Relaxed structures: Ta4NbW

In Ta4NbW, a fraction x of the W atoms was replaced by Mo. Every composition used one cell of 12 atoms with 2 of these sites, and the atoms and the lattice relaxed.

Ta4NbW (P4/mmm), relaxed in r2SCAN (VASP):
{"group": "P4/mmm", "cell": {"a": 3.28, "c": 9.851}, "sites": [["Nb", "1a", 0, 0, 0], ["Ta", "2g", 0, 0, 0.341], ["Ta", "2h", 0.5, 0.5, 0.1657], ["W", "1d", 0.5, 0.5, 0.5]]}

Ta4NbW (P4/mmm), relaxed in PBEsol (VASP):
{"group": "P4/mmm", "cell": {"a": 3.256, "c": 9.775}, "sites": [["Nb", "1a", 0, 0, 0], ["Ta", "2g", 0, 0, 0.3401], ["Ta", "2h", 0.5, 0.5, 0.1659], ["W", "1d", 0.5, 0.5, 0.5]]}

Ta8Nb2MoW (I4/mmm), relaxed in PBEsol (VASP):
{"group": "I4/mmm", "cell": {"a": 4.598, "c": 19.558}, "sites": [["Mo", "2b", 0, 0, 0.5], ["Nb", "4d", 0, 0.5, 0.25], ["Ta", "4e", 0, 0, 0.1667], ["Ta", "4e", 0, 0, 0.3326], ["Ta", "8g", 0, 0.5, 0.0797], ["W", "2a", 0, 0, 0]]}

Ta4NbMo (P4/mmm), relaxed in r2SCAN (VASP):
{"group": "P4/mmm", "cell": {"a": 3.27, "c": 9.884}, "sites": [["Mo", "1d", 0.5, 0.5, 0.5], ["Nb", "1a", 0, 0, 0], ["Ta", "2g", 0, 0, 0.3423], ["Ta", "2h", 0.5, 0.5, 0.1655]]}

Ta4NbMo (P4/mmm), relaxed in PBEsol (VASP):
{"group": "P4/mmm", "cell": {"a": 3.245, "c": 9.792}, "sites": [["Mo", "1d", 0.5, 0.5, 0.5], ["Nb", "1a", 0, 0, 0], ["Ta", "2g", 0, 0, 0.3413], ["Ta", "2h", 0.5, 0.5, 0.1659]]}
